Relaxed structures: Mg2Zn3O5

One point defect at a time was put into Mg2Zn3O5: O vacancy (site 2 of 5); Zn-on-Mg antisite (site 2 of 2). The perfect cell has 30 atoms. Its lattice was held, and the atoms relaxed.

A neutral O vacancy (site 2 of 5) in Mg2Zn3O5 (R3m), 30-atom cell, relaxed in PBE (VASP):
29
Lattice="0 -5.6621 0 -4.9035 2.831 0 1.6345 -0.9437 -13.3096" pbc="T T T"
O 0.001 -3.774 -11.366
O -1.635 -0.945 -11.366
O -3.27 1.888 -11.359
Zn -3.269 -1.884 -10.643
Zn -0.003 -1.889 -10.643
Zn -1.632 0.942 -10.647
O -3.268 -1.876 -8.646
O -0.01 -1.894 -8.646
O -1.623 0.937 -8.649
Zn 0.018 -0.01 -7.95
Zn -1.651 -2.842 -7.95
Zn -3.268 0.02 -7.95
O -1.669 -2.851 -5.946
O -3.269 0.04 -5.946
O 0.034 -0.02 -5.946
Zn 0 -3.775 -5.341
Zn -1.635 -0.944 -5.341
Zn -3.269 1.887 -5.012
O 0 -3.774 -3.304
O -1.635 -0.944 -3.304
Mg -3.27 -1.862 -2.717
Mg -0.022 -1.9 -2.717
Mg -1.612 0.931 -2.717
O -3.27 -1.899 -0.725
O 0.01 -1.881 -0.725
O -1.644 0.949 -0.725
Mg -1.632 -2.829 -0.042
Mg -3.269 -0.003 -0.042
Mg -0.003 0.002 -0.038

A neutral Zn-on-Mg antisite (site 2 of 2) in Mg2Zn3O5 (R3m), 30-atom cell, relaxed in PBE (VASP):
30
Lattice="0 -5.6621 0 -4.9035 2.831 0 1.6345 -0.9437 -13.3096" pbc="T T T"
O 0 -3.773 -11.341
O -1.636 -0.944 -11.341
O -3.268 1.887 -11.341
Zn -3.27 -1.888 -10.653
Zn 0 -1.886 -10.653
Zn -1.633 0.943 -10.652
O -3.269 -1.887 -8.652
O 0 -1.887 -8.652
O -1.634 0.944 -8.651
Zn -1.635 -2.831 -7.984
Zn -3.269 0 -7.984
Zn 0.001 0 -7.983
O -1.635 -2.829 -5.98
O -3.271 -0.001 -5.98
O 0.002 -0.001 -5.979
Zn -0.006 -3.778 -5.306
Zn -1.635 -0.937 -5.306
Zn -3.264 1.884 -5.305
O 0.013 -3.767 -3.303
O -1.634 -0.959 -3.303
O -3.282 1.895 -3.303
Mg -3.269 -1.887 -2.668
Mg 0 -1.887 -2.668
Zn -1.634 0.943 -2.653
O -3.269 -1.887 -0.677
O 0 -1.887 -0.677
O -1.634 0.944 -0.638
Mg -1.635 -2.823 -0.021
Mg -3.276 -0.004 -0.021
Mg -4.897 2.827 -0.021
